Tetragonal Nd2FeCo3Si4 from first principles

The starting structure is Materials Project mp-1220524.

Method
VASP relaxed the atoms and the lattice in PBE, with PBE PAW potentials (Si, Fe_pv, Co, Nd_3), a 520 eV cutoff, Gaussian smearing of 0.1 eV and 7×7×3 k-points along the computed cell's own vectors. The spins are collinear and spin–orbit coupling is left out, so no moment has an orbital part. An atom's moment is the part within a sphere round it, so the atoms' moments needn't add up to the cell's.

Computing times, on virtual CPUs of a shared server
Method | k-points | Work | Runs | Total CPU time
PBE (VASP) | 7×7×3 | 1 cell of 10 atoms, relaxed | 5 | 3.2 h
A total includes any relaxation, mostly from another method's geometry, and further runs for band edges, spin states, other properties or references, whose cells and meshes can differ.

The 4f electrons of Nd are frozen in the core, as in Nd³⁺, so no computed moment includes theirs. By Hund's rules the free ion has 3.27 μB, from spin and orbit together, and a crystal's field can lower that. The PBE formation energy is against the pure elements, each relaxed by the same method, and has no fitted corrections. In a test on known compounds, such values lay typically 0.05 eV per atom from measured enthalpies, and over 0.18 in one case of ten. It doesn't show whether the crystal is stable against other compounds.

Results
Property | Method and value
Net spin moment of the 10-atom cell, without the 4f electrons of Nd | PBE gives 0.00 μB
Formation energy | PBE gives −0.733 eV/atom
Volume | PBE gives 15.56 Å³ per atom

In PBE the state given has no atom with a moment of 0.1 μB or more, and no gap or one of under 0.1 eV. Its spins started with sizes of 3 μB on Fe and 2.5 μB on Co. The crystal was first relaxed from a start with parallel spins, and two other patterns of signs were then tried at that geometry. Both ended with much the same moments as the first. An order that wasn't tried may lie lower. The relaxation kept the symmetry of the atoms and their starting spins. Any distortions of under 0.02 Å were then averaged out.

Structure
The crystal is tetragonal (P-4m2). Its 10-atom cell in extended XYZ format, in Å:
10
Lattice="3.9623 0 0 0 3.9623 0 0 0 9.9124" pbc="T T T"
Si 0 1.981 8.786
Si 1.981 0 3.798
Si 1.981 0 1.126
Si 0 1.981 6.115
Fe 1.981 1.981 0
Co 0 0 4.956
Co 0 0 0
Co 1.981 1.981 4.956
Nd 1.981 0 7.452
Nd 0 1.981 2.46

Spin moments in μB, without the 4f electrons of Nd, in the same order of atoms:
PBE: 0.00 0.00 0.00 0.00 0.00 0.00 0.00 0.00 0.00 0.00